Nb3MoSi3Ge (Pmm2)

This crystal was built from Ti3MoSi3Ge (Pm; itself made from TiSi by substitution) by replacing Ti by Nb.

How was it computed?
We optimised the atoms and lattice with plane-wave r2SCAN in VASP, keeping the symmetry. For comparison we relaxed it with PBEsol (GPAW) and the machine-learned potential PET-OMat-S.

Computing times, on virtual CPUs of a shared Intel Xeon server
Method | k-points | One run
r2SCAN (VASP) | 8×10×5 | not given
r2SCAN (GPAW) | 8×10×5 | 3.5 min on 8 CPUs
PBEsol (GPAW) | 8×10×5 | 2.2 min on 6 CPUs
rSCAN (VASP) | 8×10×5 | not given
PET-OMat-S | n/a | under 1 s on 1 CPU
One run is the wall time to compute the 8-atom cell from scratch, at fixed geometry with those k-points, plus any analysis of its bands, orbitals and charges, which differs between methods.

A machine-learned potential finds that this structure, once disturbed, distorts and gains at least 216 meV per atom. The density of states is a broadened average over interpolated bands, and can be 20% or more from the value at the Fermi level itself.

Where are the atoms?
The crystal is orthorhombic (Pmm2). Its primitive cell in extended XYZ format, in Å:
8
Lattice="4.6816 0.0005 0 0 0 -3.4713 -0.0008 7.6871 0" pbc="T T T"
Si 2.103 1.913 0
Si 4.443 5.801 -1.736
Si 4.444 1.883 -1.736
Nb 4.444 3.838 0
Nb 2.103 3.791 -1.736
Nb 2.103 0.056 -1.736
Ge 2.103 5.778 0
Mo 4.444 0.004 0

What does the calculation predict?
Property | Method and value
Formation energy (eV/atom) | r2SCAN gives −0.197, PBEsol gives −0.285, PET-OMat-S gives −0.191
Volume per atom (Å³) | r2SCAN gives 15.62, PBEsol gives 15.35, PET-OMat-S gives 15.96
Density of states at E_F (states/eV per atom) | r2SCAN gives 0.54, PBEsol gives 0.57

It has no band gap in r2SCAN, and the states at the Fermi level are mainly Nb d and Mo d.

What is known of its stability?
At 0 K, PET-OMat-S finds it unstable, with imaginary vibration at the zone centre (down to 122i cm⁻¹).